Relaxed structures: TiS3

One point defect at a time was put into strained TiS3: S vacancy (site 3 of 3); Ti vacancy. The perfect cell has 32 atoms. Its lattice was held, and the atoms relaxed.

TiS3 (P21/m), under -1% of biaxial strain in the (001) plane, relaxed in PBE+D3(BJ) (VASP):
{"group": "P2_1/m", "cell": {"a": 4.845, "b": 3.344, "c": 8.7, "beta": 97.15}, "sites": [["S", "2e", 0.1179, 0.25, 0.8326], ["S", "2e", 0.238, 0.25, 0.4485], ["S", "2e", 0.4621, 0.75, 0.1739], ["Ti", "2e", 0.2845, 0.75, 0.6557]]}

A neutral S vacancy (site 3 of 3) in TiS3 (P21/m), under -1% of biaxial strain in the (001) plane, 32-atom cell, relaxed in PBE+D3(BJ) (VASP):
31
Lattice="-4.8453 6.6876 0.0062 -4.8453 -6.6876 0.0062 3.7738 0 8.6279" pbc="T T T"
S -5.633 -4.177 1.439
S -5.633 -0.837 1.442
S -0.788 -0.838 1.433
S -5.633 2.509 1.442
S -2.829 -4.173 1.519
S -7.674 -0.842 1.525
S -2.827 -0.842 1.521
S -2.827 2.514 1.521
Ti -1.774 -2.507 2.984
Ti -6.626 0.836 2.973
Ti -1.774 0.836 2.965
Ti -1.774 4.179 2.984
S 0.644 0.836 3.836
S -4.202 -2.462 3.858
S -4.201 0.836 3.887
S -4.202 4.134 3.858
S -1.786 -4.199 4.784
S -6.631 -0.817 4.791
S -1.762 -0.818 4.784
S -1.762 2.489 4.784
Ti -4.198 -4.167 5.624
Ti 0.648 -0.848 5.617
Ti -4.199 -0.834 5.68
Ti -4.199 2.506 5.68
S -3.16 -2.548 7.138
S -3.16 4.22 7.138
S -0.35 -2.467 7.182
S -5.218 0.836 7.183
S -3.166 0.836 7.166
S 0.652 0.836 7.196
S -0.35 4.138 7.182

A neutral Ti vacancy in TiS3 (P21/m), under -1% of biaxial strain in the (001) plane, 32-atom cell, relaxed in PBE+D3(BJ) (VASP):
31
Lattice="-4.8453 6.6876 0.0062 -4.8453 -6.6876 0.0062 3.7738 0 8.6279" pbc="T T T"
S -5.624 -4.18 1.418
S -5.652 -0.851 1.4
S -0.807 -0.821 1.394
S -5.613 2.508 1.414
S -2.808 -4.18 1.508
S -2.817 2.508 1.523
S -7.688 -0.827 1.572
S -2.843 -0.845 1.566
Ti -1.767 -2.526 2.973
Ti -6.612 0.854 2.98
Ti -1.735 0.857 2.978
Ti -1.735 4.159 2.978
S -4.186 -2.542 3.856
S -4.179 0.815 3.879
S 0.659 0.87 3.85
S -4.179 4.201 3.879
S -1.653 -4.18 4.754
S -6.584 -0.832 4.769
S -1.738 -0.84 4.763
S -1.771 2.508 4.77
Ti -4.161 -0.931 5.633
Ti 0.685 -0.741 5.627
Ti -4.142 2.508 5.647
S -3.164 -2.71 7.034
S 1.682 1.038 7.028
S -3.098 0.769 7.117
S -3.098 4.246 7.117
S -0.279 -2.475 7.219
S -5.125 0.803 7.225
S -0.234 0.786 7.353
S -0.234 4.229 7.353
